Relaxed structures: MgHgSeTe

One point defect at a time was put into MgHgSeTe: Se vacancy; Se-on-Te antisite; O interstitial. The perfect cell has 36 atoms. Its lattice was held, and the atoms relaxed.

A neutral Se vacancy in MgHgSeTe (P3m1), 36-atom cell, relaxed in PBEsol (VASP):
{"group": "R3m", "cell": {"a": 13.343, "c": 21.643}, "sites": [["Hg", "9b", 0.1567, 0.0783, 0.9406], ["Hg", "9b", 0.2097, 0.4195, 0.2723], ["Hg", "9b", 0.22, 0.44, 0.9436], ["Mg", "3a", 0, 0, 0.1263], ["Mg", "3a", 0, 0, 0.4582], ["Mg", "3a", 0, 0, 0.7014], ["Mg", "18c", 0.0047, 0.3363, 0.7849], ["Se", "3a", 0, 0, 0.2439], ["Se", "3a", 0, 0, 0.5789], ["Se", "18c", 0.0147, 0.3475, 0.5704], ["Te", "9b", 0.2144, 0.1072, 0.0696], ["Te", "9b", 0.2194, 0.4389, 0.4032], ["Te", "9b", 0.2209, 0.1104, 0.4085]]}

A neutral Se-on-Te antisite in MgHgSeTe (P3m1), 36-atom cell, relaxed in PBEsol (VASP):
{"group": "R3m", "cell": {"a": 13.343, "c": 21.643}, "sites": [["Hg", "3a", 0, 0, 0.1653], ["Hg", "3a", 0, 0, 0.4962], ["Hg", "3a", 0, 0, 0.8288], ["Hg", "18c", 0.0002, 0.3354, 0.1629], ["Mg", "9b", 0.1041, 0.2081, 0.3349], ["Mg", "9b", 0.1106, 0.5553, 0.3385], ["Mg", "9b", 0.1108, 0.2215, 0.0066], ["Se", "3a", 0, 0, 0.292], ["Se", "9b", 0.1104, 0.2207, 0.4548], ["Se", "9b", 0.1107, 0.2214, 0.126], ["Se", "9b", 0.111, 0.5555, 0.4573], ["Te", "3a", 0, 0, 0.6256], ["Te", "3a", 0, 0, 0.959], ["Te", "18c", 0.0002, 0.3312, 0.2928]]}

A neutral O interstitial in MgHgSeTe (P3m1), 36-atom cell, spin-polarized, relaxed in PBEsol (VASP):
37
Lattice="0 7.7034 7.2144 -6.6713 3.8517 -7.2144 -6.6713 -3.8517 7.2144" pbc="T T T"
Hg -6.611 4.466 -4.209
Te -6.611 3.189 -1.654
O -6.611 4.541 -0.106
Mg -10.98 1.393 0.018
Mg -2.243 1.393 0.018
Mg -6.611 0.986 0.158
Mg -8.434 5.115 0.173
Mg -4.788 5.115 0.173
Mg -6.611 9.115 0.247
Se -10.881 1.465 2.586
Se -2.342 1.465 2.586
Se -6.611 1.32 2.702
Se -8.817 5.157 2.723
Se -4.406 5.157 2.723
Se -6.611 9.145 2.848
Hg -8.765 7.712 3.544
Hg -4.458 7.712 3.544
Hg -8.789 -0.021 3.596
Hg -4.434 -0.021 3.596
Hg -6.611 3.915 3.614
Hg -11.064 3.985 3.614
Hg -2.158 3.985 3.614
Te -9.035 0.145 6.372
Te -4.187 0.145 6.372
Te -11.152 3.842 6.405
Te -6.611 3.79 6.405
Te -2.07 3.842 6.405
Te -8.888 7.551 6.355
Te -4.334 7.551 6.355
Mg -6.611 1.195 7.32
Mg -8.871 5.006 7.407
Mg -4.352 5.006 7.407
Se -6.611 1.324 9.901
Se -8.859 5.133 9.971
Se -4.363 5.133 9.971
Hg -6.611 3.876 10.781
Te -6.611 3.969 13.603
